Relaxed structures: W2MoSi6

Films of W2MoSi6 were cut with (001) or (010) faces. Each has the bulk's composition, and bare surfaces. Indices refer to the conventional cell of the ordered crystal (Immm). On the tetragonal axes of the simpler crystal in which Mo and W aren't told apart, (001) is of the type {100} and (010) is of the type {001}. The in-plane lattice was held at the bulk's, and all atoms relaxed.

The (010) surface of W2MoSi6 (Immm), 7.9 Å film, relaxed in PBE (VASP):
18
Lattice="9.6823 0 0 0 3.2244 0 0 0 19.5386" pbc="T T F"
Si 1.606 0 6.598
Si 4.841 0 6.579
Si 8.077 0 6.598
Mo 0 1.612 7.837
W 3.231 1.612 7.84
W 6.451 1.612 7.84
Si 1.61 0 9.134
Si 4.841 0 9.134
Si 8.072 0 9.134
Si 0 1.612 10.404
Si 3.231 1.612 10.404
Si 6.451 1.612 10.404
W 1.61 0 11.699
Mo 4.841 0 11.701
W 8.072 0 11.699
Si 3.235 1.612 12.941
Si 6.447 1.612 12.941
Si 0 1.612 12.96
